Relaxed structures: CdHgZn2S4

One point defect at a time was put into CdHgZn2S4: S vacancy (next to 4 Zn); Zn vacancy (site 2 of 2); Hg vacancy. The perfect cell has 32 atoms. Its lattice was held, and the atoms relaxed.

A neutral S vacancy (next to 4 Zn) in CdHgZn2S4 (P3m1), 32-atom cell, relaxed in PBEsol (VASP):
31
Lattice="7.8837 0 0 -3.9418 6.8274 0 0 0 13.1268" pbc="T T T"
Zn 3.942 2.332 0.041
Zn -1.996 5.815 0.061
Zn 1.997 5.815 0.061
Zn 0 2.602 0.675
S 3.942 2.285 2.412
S -1.97 5.604 2.391
S 1.97 5.604 2.391
Zn 0 4.045 2.772
Zn 2.323 0.861 3.237
Zn 5.561 0.861 3.237
Zn 3.942 4.586 3.197
S 0 4.447 5.202
S 1.976 1.078 5.459
S 5.909 1.078 5.459
S 3.942 4.497 5.495
Cd 0 2.291 6.433
Cd -1.892 5.582 6.421
Cd 1.892 5.582 6.421
Cd 3.942 2.221 6.529
S 0 2.354 8.926
S -1.964 5.783 8.926
S 1.964 5.783 8.926
S 3.942 2.235 9.025
Hg 3.942 4.576 9.93
Hg 0 4.636 10.039
Hg 1.897 1.206 10.155
Hg 5.987 1.206 10.155
S 3.942 4.627 12.482
S 0 4.722 12.523
S 1.877 1.3 12.66
S 6.007 1.3 12.66

A neutral Zn vacancy (site 2 of 2) in CdHgZn2S4 (P3m1), 32-atom cell, relaxed in PBEsol (VASP):
{"group": "P3m1", "cell": {"a": 7.884, "c": 13.127}, "sites": [["Cd", "1b", "1/3", "2/3", 0.4881], ["Cd", "3d", 0.3149, 0.1575, 0.4893], ["Hg", "1a", 0, 0, 0.7724], ["Hg", "3d", 0.5002, 0.0005, 0.7647], ["S", "1a", 0, 0, 0.397], ["S", "1a", 0, 0, 0.9607], ["S", "1b", "1/3", "2/3", 0.1896], ["S", "1b", "1/3", "2/3", 0.6808], ["S", "3d", 0.0006, 0.5003, 0.9553], ["S", "3d", 0.3295, 0.1648, 0.6821], ["S", "3d", 0.3406, 0.1703, 0.1887], ["S", "3d", 0.502, 0.004, 0.4181], ["Zn", "1b", "1/3", "2/3", 0.0125], ["Zn", "3d", 0.3371, 0.1685, 0.0153], ["Zn", "3d", 0.5036, 0.0072, 0.2393]]}
